Relaxed structures: NiWO4

In NiWO4, one Ni atom in 4 was replaced by P, Ru or Pb. All runs used one cell of 24 atoms, in which the atoms and the lattice relaxed.

P substituting for Ni in NiWO4 (P2/c), 1 in 4, spin-polarized, not the ground state, relaxed in HSE06:
24
Lattice="4.7439 0.0331 -5.1097 -4.6049 0.2116 -4.985 -4.7846 5.7464 -0.0756" pbc="T T T"
W -2.194 2.105 -8.82
Ni -4.629 5.033 -8.825
O -1.063 0.952 -8.055
O -1.249 3.736 -7.944
O -3.254 2.576 -7.288
O -3.484 5.263 -7.113
W -2.432 4.016 -6.422
Ni 0.063 1.065 -6.324
O -5.767 5.181 -5.692
O -1.009 5.111 -5.647
O -1.352 2.355 -5.464
O -6.048 2.522 -5.237
O -3.325 3.725 -4.815
O -3.631 0.827 -4.669
O 1.286 3.571 -4.723
O 1.15 0.829 -4.568
Ni -4.726 4.999 -3.853
W -2.216 2.095 -3.83
O -1.281 0.734 -3.334
O -1.322 3.508 -3
O -3.359 2.326 -2.26
O -3.715 5.1 -1.982
W -2.414 3.788 -1.169
P 0.156 0.443 -1.082

P substituting for Ni in NiWO4 (P2/c), 1 in 4, spin-polarized, not the ground state, relaxed in PBEsol:
24
Lattice="4.6527 0.0378 -5.0382 -4.5672 0.1283 -4.963 -4.6664 5.6505 -0.0561" pbc="T T T"
W -2.205 2.002 -8.731
Ni -4.586 4.906 -8.689
O -1.059 0.831 -7.972
O -1.216 3.624 -7.896
O -3.241 2.426 -7.189
O -3.473 5.119 -7.044
Ni 0.041 0.971 -6.258
W -2.353 3.901 -6.337
O -5.689 5.054 -5.588
O -0.977 5.059 -5.566
O -1.296 2.298 -5.401
O -5.918 2.377 -5.287
O 1.271 3.548 -4.685
O -3.3 3.635 -4.704
O -3.6 0.788 -4.648
O 1.114 0.796 -4.535
W -2.252 1.999 -3.797
Ni -4.647 4.9 -3.844
O -1.253 0.66 -3.265
O -1.295 3.463 -2.894
O -3.345 2.239 -2.2
O -3.581 4.992 -1.941
W -2.315 3.696 -1.186
P 0.137 0.483 -1.104

P substituting for Ni in NiWO4 (P2/c), 1 in 4, spin-polarized, not the ground state, relaxed in r2SCAN:
24
Lattice="4.7064 0.0295 -5.0837 -4.5924 0.1866 -4.9818 -4.7463 5.7285 -0.0709" pbc="T T T"
W -2.198 2.062 -8.796
Ni -4.629 5.001 -8.783
O -1.067 0.905 -8.02
O -1.24 3.704 -7.926
O -3.259 2.533 -7.262
O -3.492 5.237 -7.104
W -2.421 3.991 -6.403
Ni 0.057 1.035 -6.307
O -5.743 5.16 -5.671
O -1.013 5.108 -5.614
O -1.327 2.337 -5.447
O -5.997 2.499 -5.248
O -3.325 3.697 -4.781
O -3.622 0.813 -4.665
O 1.27 3.577 -4.703
O 1.133 0.807 -4.567
Ni -4.698 4.974 -3.853
W -2.216 2.065 -3.818
O -1.27 0.696 -3.31
O -1.309 3.487 -2.961
O -3.356 2.302 -2.238
O -3.681 5.077 -1.98
W -2.398 3.779 -1.168
P 0.147 0.456 -1.083

P substituting for Ni in NiWO4 (P2/c), 1 in 4, spin-polarized, not the ground state, relaxed in r2SCAN+rVV10:
24
Lattice="4.678 0.0316 -5.066 -4.5679 0.168 -4.9675 -4.7072 5.692 -0.0634" pbc="T T T"
W -2.192 2.031 -8.768
Ni -4.598 4.957 -8.75
O -1.059 0.875 -7.99
O -1.219 3.664 -7.895
O -3.245 2.496 -7.23
O -3.466 5.198 -7.082
W -2.396 3.954 -6.377
Ni 0.057 1.024 -6.287
O -5.699 5.123 -5.642
O -1.003 5.084 -5.59
O -1.306 2.321 -5.426
O -5.945 2.461 -5.233
O -3.308 3.662 -4.755
O -3.6 0.798 -4.657
O 1.265 3.551 -4.677
O 1.125 0.791 -4.557
W -2.207 2.044 -3.8
Ni -4.66 4.928 -3.835
O -1.263 0.673 -3.289
O -1.288 3.463 -2.943
O -3.341 2.283 -2.225
O -3.651 5.053 -1.978
W -2.371 3.76 -1.161
P 0.139 0.472 -1.088

Ru substituting for Ni in NiWO4 (P2/c), 1 in 4, spin-polarized, not the ground state, relaxed in HSE06:
24
Lattice="4.5914 0 -4.8986 -4.6263 0 -4.9332 -4.6089 5.7008 -0.0173" pbc="T T T"
W -2.335 1.832 -8.611
Ni -4.636 4.792 -8.61
O -1.15 0.719 -7.862
O -1.336 3.472 -7.71
O -3.341 2.253 -7.048
O -3.514 4.994 -6.901
W -2.343 3.862 -6.151
Ni -0.022 0.911 -6.145
O -5.748 4.994 -5.423
O -1.157 4.988 -5.394
O -1.322 2.238 -5.262
O -5.92 2.253 -5.276
O -3.331 3.465 -4.585
O 1.293 3.472 -4.579
O -3.496 0.722 -4.455
O 1.106 0.719 -4.428
W -2.318 1.838 -3.696
Ni -4.625 4.792 -3.715
O -1.139 0.722 -2.936
O -1.304 3.465 -2.806
O -3.313 2.238 -2.129
O -3.478 4.988 -1.997
Ru -0.004 0.82 -1.229
W -2.292 3.862 -1.24

Ru substituting for Ni in NiWO4 (P2/c), 1 in 4, spin-polarized, not the ground state, relaxed in PBEsol:
24
Lattice="4.5061 0 -4.9101 -4.5366 0 -4.9416 -4.5214 5.6456 -0.0158" pbc="T T T"
W -2.287 1.825 -8.628
Ni -4.536 4.781 -8.608
O -1.105 0.693 -7.854
O -1.291 3.444 -7.746
O -3.319 2.202 -7.021
O -3.455 4.962 -6.928
Ni -0.019 0.861 -6.157
W -2.288 3.805 -6.162
O -5.626 4.962 -5.418
O -1.093 4.966 -5.373
O -5.762 2.202 -5.325
O -1.26 2.202 -5.292
O -3.294 3.44 -4.573
O 1.253 3.444 -4.569
O -3.46 0.704 -4.496
O 1.067 0.693 -4.461
W -2.272 1.855 -3.702
Ni -4.545 4.781 -3.738
O -1.084 0.704 -2.908
O -1.25 3.44 -2.832
O -3.284 2.202 -2.113
O -3.452 4.966 -2.032
Ru -0.004 0.807 -1.231
W -2.257 3.805 -1.243

Ru substituting for Ni in NiWO4 (P2/c), 1 in 4, spin-polarized, not the ground state, relaxed in r2SCAN:
24
Lattice="4.5482 0 -4.9037 -4.5954 0 -4.9502 -4.5718 5.6919 -0.0233" pbc="T T T"
W -2.327 1.826 -8.634
Ni -4.607 4.798 -8.626
O -1.142 0.704 -7.867
O -1.322 3.47 -7.738
O -3.344 2.245 -7.057
O -3.497 5.001 -6.93
Ni -0.029 0.893 -6.159
W -2.328 3.854 -6.167
O -5.706 5.001 -5.434
O -1.139 4.992 -5.386
O -5.858 2.245 -5.307
O -1.302 2.228 -5.286
O -3.327 3.46 -4.593
O 1.263 3.47 -4.58
O -3.486 0.71 -4.485
O 1.083 0.704 -4.45
W -2.304 1.841 -3.707
Ni -4.596 4.798 -3.738
O -1.122 0.71 -2.929
O -1.28 3.46 -2.821
O -3.306 2.228 -2.128
O -3.468 4.992 -2.028
Ru -0.006 0.817 -1.232
W -2.279 3.854 -1.246

Ru substituting for Ni in NiWO4 (P2/c), 1 in 4, spin-polarized, not the ground state, relaxed in r2SCAN+rVV10:
24
Lattice="4.5174 0 -4.8859 -4.5757 0 -4.943 -4.5466 5.6783 -0.0285" pbc="T T T"
W -2.324 1.821 -8.615
Ni -4.59 4.787 -8.607
O -1.145 0.697 -7.843
O -1.316 3.46 -7.723
O -3.342 2.246 -7.041
O -3.483 4.996 -6.919
W -2.321 3.846 -6.155
Ni -0.036 0.891 -6.143
O -5.683 4.996 -5.424
O -1.136 4.98 -5.363
O -5.824 2.246 -5.303
O -1.294 2.225 -5.278
O -3.321 3.448 -4.583
O 1.243 3.46 -4.563
O -3.473 0.703 -4.479
O 1.072 0.697 -4.443
W -2.295 1.837 -3.7
Ni -4.576 4.787 -3.737
O -1.117 0.703 -2.921
O -1.269 3.448 -2.817
O -3.297 2.225 -2.122
O -3.454 4.98 -2.037
Ru -0.007 0.816 -1.229
W -2.27 3.846 -1.246

Pb substituting for Ni in NiWO4 (P2/c), 1 in 4, spin-polarized, not the ground state, relaxed in HSE06:
24
Lattice="4.8656 0 -5.1026 -4.7063 0 -4.9618 -4.786 5.8017 0.0704" pbc="T T T"
W -2.254 1.933 -8.771
Ni -4.616 4.821 -8.613
O -1.083 0.828 -8.001
O -1.223 3.633 -7.802
O -3.263 2.464 -7.314
O -3.479 5.074 -6.875
Ni 0.1 0.942 -6.29
W -2.245 3.917 -6.242
O -5.894 5.074 -5.564
O -1.386 2.207 -5.408
O -1.126 4.9 -5.287
O -6.11 2.464 -5.125
O 1.422 3.633 -4.778
O -3.38 3.399 -4.71
O 1.282 0.828 -4.579
O -3.559 0.659 -4.165
Ni -4.757 4.821 -3.827
W -2.333 1.886 -3.739
O -1.108 0.659 -3.313
O -1.286 3.399 -2.768
O -3.54 4.9 -2.191
O -3.281 2.207 -2.07
Pb 0.02 1.057 -1.258
W -2.421 3.917 -1.236

Pb substituting for Ni in NiWO4 (P2/c), 1 in 4, spin-polarized, not the ground state, relaxed in PBEsol:
24
Lattice="4.8089 0 -5.1078 -4.6342 0 -4.9505 -4.7216 5.739 0.0787" pbc="T T T"
W -2.208 1.915 -8.762
Ni -4.552 4.817 -8.589
O -1.033 0.791 -7.969
O -1.175 3.607 -7.821
O -3.226 2.438 -7.297
O -3.447 5.048 -6.888
Ni 0.109 0.881 -6.286
W -2.2 3.873 -6.241
O -5.778 5.048 -5.528
O -1.342 2.167 -5.42
O -1.084 4.854 -5.243
O -5.999 2.438 -5.119
O 1.393 3.607 -4.752
O -3.35 3.372 -4.696
O 1.252 0.791 -4.604
O -3.527 0.624 -4.154
Ni -4.673 4.817 -3.827
W -2.295 1.88 -3.733
O -1.064 0.624 -3.311
O -1.241 3.372 -2.769
O -3.506 4.854 -2.222
O -3.248 2.167 -2.045
Pb 0.022 1.011 -1.257
W -2.39 3.873 -1.224

Pb substituting for Ni in NiWO4 (P2/c), 1 in 4, spin-polarized, not the ground state, relaxed in r2SCAN:
24
Lattice="4.8381 0 -5.1133 -4.6782 0 -4.9707 -4.7582 5.7739 0.0713" pbc="T T T"
W -2.239 1.913 -8.788
Ni -4.603 4.821 -8.619
O -1.065 0.798 -8.006
O -1.196 3.621 -7.823
O -3.251 2.454 -7.333
O -3.468 5.067 -6.9
Ni 0.1 0.917 -6.302
W -2.225 3.904 -6.26
O -5.849 5.067 -5.563
O -1.366 2.187 -5.426
O -1.113 4.889 -5.279
O -6.065 2.454 -5.13
O 1.396 3.621 -4.782
O -3.372 3.389 -4.719
O 1.265 0.798 -4.599
O -3.548 0.637 -4.175
Ni -4.714 4.821 -3.844
W -2.319 1.878 -3.746
O -1.09 0.637 -3.317
O -1.266 3.389 -2.773
O -3.526 4.889 -2.213
O -3.272 2.187 -2.066
Pb 0.02 1.043 -1.26
W -2.413 3.904 -1.232

Pb substituting for Ni in NiWO4 (P2/c), 1 in 4, spin-polarized, not the ground state, relaxed in r2SCAN+rVV10:
24
Lattice="4.8106 0 -5.0998 -4.6573 0 -4.963 -4.734 5.7475 0.0684" pbc="T T T"
W -2.233 1.903 -8.771
Ni -4.592 4.8 -8.596
O -1.063 0.785 -7.986
O -1.185 3.602 -7.81
O -3.247 2.447 -7.321
O -3.455 5.053 -6.889
Ni 0.096 0.916 -6.289
W -2.216 3.888 -6.25
O -5.821 5.053 -5.553
O -1.356 2.176 -5.419
O -1.111 4.873 -5.262
O -6.029 2.447 -5.121
O 1.376 3.602 -4.768
O -3.365 3.373 -4.711
O 1.255 0.785 -4.592
O -3.536 0.627 -4.17
Ni -4.684 4.8 -3.846
W -2.309 1.869 -3.739
O -1.083 0.627 -3.309
O -1.254 3.373 -2.768
O -3.508 4.873 -2.217
O -3.262 2.176 -2.06
Pb 0.019 1.034 -1.258
W -2.403 3.888 -1.229
